Relaxed structures: CuB2SnO6

One point defect at a time was put into CuB2SnO6: B vacancy; Cu-on-B antisite; O vacancy (site 2 of 3). The perfect cell has 30 atoms. Its lattice was held, and the atoms relaxed.

CuB2SnO6 (P-1), spin-polarized, relaxed in r2SCAN:
{"group": "P-1", "cell": {"a": 4.659, "b": 4.695, "c": 5.507, "alpha": 88.98, "beta": 67.45, "gamma": 62.44}, "sites": [["B", "2i", 0.4774, 0.7758, 0.2542], ["Cu", "1a", 0, 0, 0], ["O", "2i", 0.1989, 0.0619, 0.246], ["O", "2i", 0.2226, 0.2277, 0.7488], ["O", "2i", 0.4592, 0.495, 0.2686], ["Sn", "1g", 0, 0.5, 0.5]]}

CuB2SnO6 (P-1), spin-polarized, relaxed in PBEsol:
{"group": "P-1", "cell": {"a": 4.659, "b": 4.7, "c": 5.491, "alpha": 88.92, "beta": 67.46, "gamma": 62.71}, "sites": [["B", "2i", 0.4764, 0.7774, 0.2536], ["Cu", "1a", 0, 0, 0], ["O", "2i", 0.1982, 0.0621, 0.2446], ["O", "2i", 0.2231, 0.2247, 0.7497], ["O", "2i", 0.4604, 0.4949, 0.2685], ["Sn", "1g", 0, 0.5, 0.5]]}

A neutral B vacancy in CuB2SnO6 (P-1), 30-atom cell, spin-polarized, relaxed in r2SCAN:
29
Lattice="-0.3959 3.1982 4.9692 -0.0591 -5.1248 5.0177 6.8201 4.1798 -0.0072" pbc="T T T"
O 1.539 -0.012 1.195
O 3.817 1.587 1.186
O 5.933 3.054 1.211
Sn 2.235 1.628 2.448
Sn 6.736 1.667 2.495
O 0.552 1.395 3.575
B -0.127 0.229 3.717
O 5.114 1.438 3.701
O 0.555 -0.981 3.809
O 3.103 0.226 3.779
B 4.493 0.221 3.78
O 2.684 3.205 3.766
O 5.303 4.415 3.758
Cu 2.118 -0.931 5.031
Cu -0.391 3.161 4.975
Cu 4.22 3.288 5.061
O 1.109 -2.146 6.245
O 3.526 -0.883 6.226
B 1.86 1.999 6.223
O 3.246 2.031 6.238
O 5.837 3.24 6.224
O 1.222 0.806 6.315
O 5.867 0.861 6.347
B 6.534 2.037 6.271
Sn 4.223 0.591 7.507
O 2.55 0.46 8.636
O 0.512 -0.735 8.734
B 1.902 -0.725 8.725
O 4.802 2.233 8.75

A neutral B vacancy in CuB2SnO6 (P-1), 30-atom cell, spin-polarized, relaxed in PBEsol:
29
Lattice="-0.4079 3.2235 4.968 -0.0542 -5.1307 4.9948 6.8121 4.1813 -0.0041" pbc="T T T"
O 1.527 -0.008 1.149
O 3.82 1.575 1.199
O 5.922 3.104 1.183
Sn 2.254 1.65 2.44
Sn 6.695 1.704 2.463
O 0.561 1.408 3.553
B -0.115 0.238 3.707
O 5.096 1.423 3.703
O 5.303 4.406 3.74
O 0.578 -0.973 3.829
O 3.104 0.199 3.818
B 4.506 0.186 3.807
O 2.675 3.225 3.766
Cu 2.111 -0.907 5.035
Cu -0.387 3.185 4.979
Cu 4.192 3.33 5.076
O 3.549 -0.918 6.139
O 1.11 -2.105 6.219
B 1.833 2.016 6.204
O 3.219 2.056 6.235
O 5.816 3.278 6.211
O 1.201 0.821 6.309
O 5.867 0.89 6.335
B 6.517 2.078 6.259
Sn 4.191 0.552 7.45
O 2.525 0.474 8.617
O 0.483 -0.726 8.736
B 1.881 -0.717 8.714
O 4.816 2.227 8.749

A neutral Cu-on-B antisite in CuB2SnO6 (P-1), 30-atom cell, spin-polarized, relaxed in r2SCAN:
30
Lattice="-0.3959 3.1982 4.9692 -0.0591 -5.1248 5.0177 6.8201 4.1798 -0.0072" pbc="T T T"
Cu 4.561 3.21 0.745
O 1.624 0.057 1.269
O 3.864 1.71 1.39
Sn 2.188 1.68 2.484
B -0.197 0.233 3.636
O 0.495 1.404 3.587
O 5.238 4.362 3.594
O 0.48 -0.969 3.725
O 5.191 1.396 3.706
O 3.085 0.311 3.788
B 4.454 0.271 3.826
O 2.696 3.212 3.822
Cu -0.201 3.093 4.898
Cu 1.924 -0.842 5.008
Cu 4.273 3.252 5.021
O 5.825 5.842 5.851
O 1.03 -2.232 6.225
O 3.256 -0.784 6.303
B 6.478 1.939 6.279
B 1.916 2.07 6.329
O 3.298 2.1 6.324
O 5.813 3.154 6.266
O 5.787 0.77 6.366
O 1.307 0.867 6.445
Sn -0.423 0.598 7.475
Sn 4.135 0.641 7.502
O 0.568 -0.742 8.719
B 1.947 -0.716 8.785
O 2.593 0.479 8.79
O 4.689 2.212 8.979

A neutral Cu-on-B antisite in CuB2SnO6 (P-1), 30-atom cell, spin-polarized, relaxed in PBEsol:
30
Lattice="-0.4079 3.2235 4.968 -0.0542 -5.1307 4.9948 6.8121 4.1813 -0.0041" pbc="T T T"
Cu 4.56 3.22 0.759
O 1.61 0.054 1.254
O 3.867 1.69 1.372
Sn 2.189 1.691 2.477
B -0.196 0.243 3.631
O 0.487 1.424 3.575
O 5.226 4.363 3.596
O 0.489 -0.959 3.716
O 5.175 1.412 3.698
O 3.077 0.307 3.794
B 4.452 0.271 3.819
O 2.691 3.23 3.829
Cu -0.219 3.115 4.9
Cu 1.93 -0.834 4.997
Cu 4.254 3.284 5.029
O 5.813 5.852 5.818
O 1.027 -2.213 6.193
O 3.241 -0.799 6.306
O 5.78 0.779 6.344
B 6.463 1.958 6.261
B 1.9 2.092 6.311
O 3.286 2.127 6.309
O 5.793 3.175 6.258
O 1.303 0.877 6.423
Sn -0.432 0.624 7.469
Sn 4.127 0.655 7.487
O 0.557 -0.735 8.703
B 1.941 -0.703 8.766
O 2.574 0.505 8.768
O 4.683 2.238 8.962

A neutral O vacancy (site 2 of 3) in CuB2SnO6 (P-1), 30-atom cell, spin-polarized, relaxed in r2SCAN:
29
Lattice="-0.3959 3.1982 4.9692 -0.0591 -5.1248 5.0177 6.8201 4.1798 -0.0072" pbc="T T T"
B 4.415 2.966 1.239
O 5.788 2.948 1.278
O 1.621 0.035 1.371
O 3.737 1.794 1.361
Sn 2.043 1.712 2.44
O 5.057 1.384 3.646
O 0.515 -0.962 3.74
B -0.192 0.223 3.695
O 0.477 1.412 3.673
O 2.639 3.2 3.743
O 5.253 4.398 3.671
B 4.94 0.134 3.765
Cu 2.108 -0.917 4.899
Cu -0.285 3.096 5.007
Cu 4.22 3.313 5.044
O 3.673 -0.959 6.12
O 1.036 -2.112 6.293
O 1.251 0.868 6.277
O 5.838 0.865 6.297
B 1.924 2.047 6.314
O 3.291 2.037 6.318
B 6.49 2.061 6.294
O 5.802 3.26 6.313
Sn 4.197 0.541 7.397
Sn -0.362 0.686 7.434
O 2.59 0.442 8.601
O 0.514 -0.68 8.722
B 1.891 -0.718 8.696
O 4.72 2.084 8.769

A neutral O vacancy (site 2 of 3) in CuB2SnO6 (P-1), 30-atom cell, spin-polarized, relaxed in PBEsol:
29
Lattice="-0.4079 3.2235 4.968 -0.0542 -5.1307 4.9948 6.8121 4.1813 -0.0041" pbc="T T T"
B 4.407 2.976 1.228
O 5.786 2.967 1.268
O 1.601 0.033 1.355
O 3.739 1.794 1.351
Sn 2.04 1.717 2.441
O 5.039 1.379 3.635
O 0.528 -0.95 3.74
B -0.196 0.232 3.692
O 0.46 1.434 3.681
O 2.641 3.224 3.742
O 5.236 4.392 3.665
B 4.944 0.118 3.754
Cu 2.101 -0.93 4.885
Cu -0.3 3.117 4.995
Cu 4.206 3.337 5.042
O 3.661 -0.953 6.075
O 1.036 -2.088 6.282
O 1.252 0.878 6.264
O 5.836 0.869 6.277
B 1.91 2.073 6.305
O 3.283 2.078 6.314
B 6.477 2.076 6.285
O 5.779 3.276 6.303
Sn 4.184 0.55 7.372
Sn -0.373 0.71 7.423
O 2.571 0.472 8.587
O 0.501 -0.671 8.719
B 1.884 -0.704 8.679
O 4.726 2.086 8.759
